Hexagonal ScTiNi4Al2 from first principles

ScTiNi4Al2 was modelled from ScZrNi4Al2 (P-6m2) by replacing Zr by Ti.

The geometry is from r2SCAN (our DFT code, 500 eV cutoff) under symmetry constraints. Single-point runs followed with RPA@r2SCAN (VASP). Values from the hybrid HSE06 (our DFT code) and PBEsol (our DFT code) follow a separate relaxation.

Computing times, on virtual CPUs of a shared AMD EPYC server
Method | k-points | One run
r2SCAN (our DFT code) | 11×11×5 | 59 s on 1 CPU
PBEsol (our DFT code) | 11×11×5 | 40 s on 1 CPU
TM (VASP) | 11×11×5 | not given
r2SCAN (our DFT code, second run) | 11×11×5 | 36 s on 1 CPU
HSE06 (our DFT code) | 9×9×4 | 84 s on 6 CPUs
RPA@r2SCAN (VASP) | n/a | not given
One run is the wall time to compute the 8-atom cell from scratch, at fixed geometry with those k-points, plus any analysis of its bands, orbitals and charges, which differs between methods. The RPA's time for a cell covers about twenty starts of its program, on the primitive cell and several k-meshes, which count as one run.

The properties listed below are for a state with no moment on Ni. The RPA's numerical error is about 5 meV per atom in a crystal with a clear gap and 15 in one without, or at times three times that, so it doesn't resolve smaller differences. Its formation energies count from magnetic elements whose own energies can be 0.1 to 0.2 eV per atom off. HSE06 tends to make a metal's bands too wide and its moments too large, so a GGA is often nearer to measurement. The density of states is a broadened average over interpolated bands, and can be 20% or more from the value at the Fermi level itself.

data_ScTiNi4Al2
_symmetry_space_group_name_H-M 'P-6m2'
_symmetry_Int_Tables_number 187
_cell_length_a 4.027
_cell_length_b 4.027
_cell_length_c 7.814
_cell_angle_alpha 90
_cell_angle_beta 90
_cell_angle_gamma 120
loop_
_atom_site_label
_atom_site_fract_x
_atom_site_fract_y
_atom_site_fract_z
Al1 0.3333 0.6667 0.2616
Sc1 0.6667 0.3333 0
Ni1 0.6667 0.3333 0.3439
Ni2 0 0 0.177
Ti1 0 0 0.5

Property | r2SCAN | HSE06 | PBEsol | RPA@r2SCAN
Formation energy (eV/atom) | −0.574 | −0.587 | −0.582 | −0.531
Volume per atom (Å³) | 13.72 | 13.71 | 13.54 | n/a
Bulk modulus (GPa) | 145 | 144 | 147 | n/a
Density of states at E_F (states/eV per atom) | 0.78 | 0.61 | 0.82 | n/a
Shear modulus (GPa) | 54 | 40 | 53 | n/a
Debye temperature from elasticity (K) | 425 | 370 | 421 | n/a

It has no band gap in r2SCAN. It has none in HSE06 either.

At 0 K, PBEsol finds no imaginary vibration at the zone centre.